Relaxed structures: Bi3Sb2Te2

Films of Bi3Sb2Te2 with (100) faces were cut to different thicknesses. Each has the bulk's composition, and bare surfaces. Indices refer to the conventional cell of the ordered crystal (C2/m). The in-plane lattice was held at the bulk's, and all atoms relaxed.

The (100) surface of Bi3Sb2Te2 (C2/m), 7.2 Å film, relaxed in r2SCAN (VASP):
7
Lattice="4.477 0 0 0 7.5396 0 0 0 18.8672" pbc="T T F"
Bi 0 6.672 6.672
Te 0 2.011 7.278
Sb 2.239 5.526 8.247
Bi 2.239 2.576 9.434
Sb 2.239 7.165 10.621
Te 0 3.14 11.589
Bi 0 6.018 12.195

The (100) surface of Bi3Sb2Te2 (C2/m), 7.2 Å film, relaxed in PBEsol (VASP):
7
Lattice="4.4735 0 0 0 7.3788 0 0 0 18.8672" pbc="T T F"
Bi 0 6.561 6.677
Te 0 2.05 7.286
Sb 2.237 5.413 8.237
Bi 2.237 2.521 9.434
Sb 2.237 7.007 10.631
Te 0 2.992 11.582
Bi 0 5.859 12.191

The (100) surface of Bi3Sb2Te2 (C2/m), 14.4 Å film, relaxed in r2SCAN (VASP):
14
Lattice="4.477 0 0 0 7.5396 0 0 0 26.0515" pbc="T T F"
Bi 0 6.076 6.82
Te 0 1.446 7.037
Sb 2.239 5.341 8.65
Bi 2.239 2.211 9.107
Sb 2.239 7.192 11.022
Te 0 3.123 11.163
Bi 0 5.914 12.543
Bi 2.239 1.812 13.509
Te 2.239 4.604 14.889
Sb 0 0.534 15.03
Bi 0 5.516 16.944
Sb 0 2.386 17.401
Te 2.239 6.281 19.015
Bi 2.239 1.651 19.232

The (100) surface of Bi3Sb2Te2 (C2/m), 14.4 Å film, relaxed in PBEsol (VASP):
14
Lattice="4.4735 0 0 0 7.3788 0 0 0 26.0515" pbc="T T F"
Bi 0 5.709 6.981
Te 0 1.241 7.055
Sb 2.237 5.057 8.834
Bi 2.237 1.963 9.078
Te 0 3.019 11.089
Sb 2.237 6.955 11.147
Bi 0 5.689 12.684
Bi 2.237 1.873 13.367
Sb 0 0.607 14.904
Te 2.237 4.543 14.963
Bi 0 5.599 16.974
Sb 0 2.505 17.217
Te 2.237 6.321 18.997
Bi 2.237 1.853 19.071

The (100) surface of Bi3Sb2Te2 (C2/m), 21.6 Å film, relaxed in r2SCAN (VASP):
21
Lattice="4.477 0 0 0 7.5396 0 0 0 33.2358" pbc="T T F"
Bi 0 6.394 6.551
Te 0 1.719 7.068
Sb 2.239 5.426 8.252
Bi 2.239 2.337 9.197
Sb 2.239 7.099 10.622
Te 0 3.047 11.308
Bi 0 5.967 12.266
Bi 2.239 1.543 13.704
Te 2.239 4.533 14.507
Sb 0 0.545 15.425
Bi 0 5.151 16.618
Sb 0 2.217 17.811
Te 2.239 5.77 18.729
Bi 2.239 1.22 19.532
Bi 0 4.335 20.97
Te 0 7.255 21.928
Sb 2.239 3.203 22.614
Bi 2.239 0.426 24.039
Sb 2.239 4.876 24.984
Te 0 1.044 26.168
Bi 0 3.908 26.685

The (100) surface of Bi3Sb2Te2 (C2/m), 21.6 Å film, relaxed in PBEsol (VASP):
21
Lattice="4.4735 0 0 0 7.3788 0 0 0 33.2358" pbc="T T F"
Bi 0 6.383 6.699
Te 0 1.867 7.226
Sb 2.237 5.422 8.387
Bi 2.237 2.395 9.328
Sb 2.237 7.043 10.788
Te 0 2.991 11.466
Bi 0 5.895 12.427
Bi 2.237 1.565 13.68
Te 2.237 4.522 14.515
Sb 0 0.545 15.402
Bi 0 5.041 16.618
Sb 0 2.159 17.834
Te 2.237 5.561 18.72
Bi 2.237 1.139 19.556
Bi 0 4.188 20.809
Te 0 7.091 21.77
Sb 2.237 3.039 22.448
Bi 2.237 0.309 23.907
Sb 2.237 4.66 24.849
Te 0 0.837 26.01
Bi 0 3.699 26.537
